RbKCu2C4 (P-4m2)

RbKCu2C4 was built from KCuC2 (P42/mmc) by making a 1 + 1 superlattice of K and Rb (001) planes.

Method
Structure relaxed by HSE06 in the program VASP. Relaxed separately: r2SCAN (VASP) and the machine-learned potential PET-OMat-S.

Computing times, on virtual CPUs of a shared AMD EPYC server
Method | k-points | One run
HSE06 (VASP) | 3×3×2 | 5.3 min on 2 CPUs
r2SCAN (VASP) | 5×5×4 | 3.3 min on 1 CPU
mBJ (VASP) | 5×5×4 | 12 min on 1 CPU
MS-PBEl (VASP) | 5×5×4 | 4.4 min on 1 CPU
PBE0-1/3 (VASP) | 3×3×2 | 2.4 min on 2 CPUs
HSE06+BSE (VASP) | 5×5×4 | 8 min on 16 CPUs
PET-OMat-S | n/a | under 1 s on 1 CPU
One run is the wall time to compute the 8-atom cell from scratch, at fixed geometry with those k-points, plus any analysis of its bands, orbitals and charges, which differs between methods. Semilocal runs correct the energies, forces and stresses of HSE06 (VASP) for a coarse k-mesh, and a single run's time leaves them out. The time of a method with +BSE in its name includes its semilocal bands and screening, but not the run whose gap it borrows.

The formation energy's elemental references include diamond-cubic C. Optical values are for the mean permittivity over polarisations, from direct transitions, broadened by 0.1 eV or more, and lack excitons, local fields and phonons. They have a k-mesh of their own (8×8×6), which can leave them a few per cent off. For HSE06 they come from its own bands, often on a coarser mesh. The onset of absorption is not the band gap. In tests on known crystals, it was typically 23% too low in PBEsol and 8% too low in r2SCAN, but 9% too high with the hybrid HSE06. In tests on transparent crystals, the index at 589 nm was typically 11% too high in PBEsol and 6% too high in r2SCAN, and 3 or 4% off with the hybrid HSE06. The HSE06 k-mesh is coarse, which can put its gap about 0.05 eV off.

Structure
The crystal is tetragonal (P-4m2). Its primitive cell in POSCAR format:
RbKCu2C4
1.0
4.9338 0 0
0 4.9338 0
0 0 8.1398
C Rb K Cu
4 1 1 2
Direct
0.8742 0.5 0.5151
0.1258 0.5 0.5151
0.5 0.8742 0.9849
0.5 0.1258 0.9849
0 0 0.25
0 0 0.75
0.5 0.5 0.9828
0.5 0.5 0.5172

Rb has 8 C at 3.34 Å; K has 8 C at 3.18 Å.

Properties
Property | Method and value
Band gap (eV) | HSE06 gives 3.28, r2SCAN gives 2.03
Formation energy (eV/atom) | HSE06 gives 0.234, r2SCAN gives 0.172, PET-OMat-S gives 0.206
Volume per atom (Å³) | HSE06 gives 24.77, r2SCAN gives 23.61, PET-OMat-S gives 24.03
Onset of strong absorption (10 per μm), in eV | HSE06 gives 3.63, r2SCAN gives 2.41
Reflectance at 589 nm (%) | HSE06 gives 8.7, r2SCAN gives 18.4
Refractive index at 589 nm | HSE06 gives 1.84, r2SCAN gives 2.50

In HSE06 the gap is direct. Local-orbital PBEsol in the program SIESTA disagrees on the formation energy, giving 0.459 eV/atom. PBE0-1/3 typically makes a semiconductor's gap 1.1 eV too wide. The hybrid PBE0-1/3 in the program VASP disagrees on the band gap, giving 4.60 eV. Excitons were added by the Bethe-Salpeter equation (HSE06+BSE, in VASP), on r2SCAN bands moved rigidly to the gap of HSE06. In tests, such excitons' binding energies lay 10 to 90% above those of published calculations. The ions are held still. In a polar crystal their screening weakens the real binding, at times severalfold if it is well under 1 eV. HSE06's gap is often 1 to 3 eV too narrow in a wide-gap crystal, and about 1 eV in a thin film, which puts the excitons too low by as much, and an index up to 15% too high. In HSE06+BSE, the lowest direct exciton's binding energy is 0.95 eV, the lowest bright exciton's energy is 2.47 eV and the onset of strong absorption is 2.44 eV. The binding energy counts from the smallest direct gap, and that exciton is dark or weak.

Stability
At 0 K, LDA in the program VASP finds no imaginary vibration at the zone centre. In HSE06 it is unstable against its elements.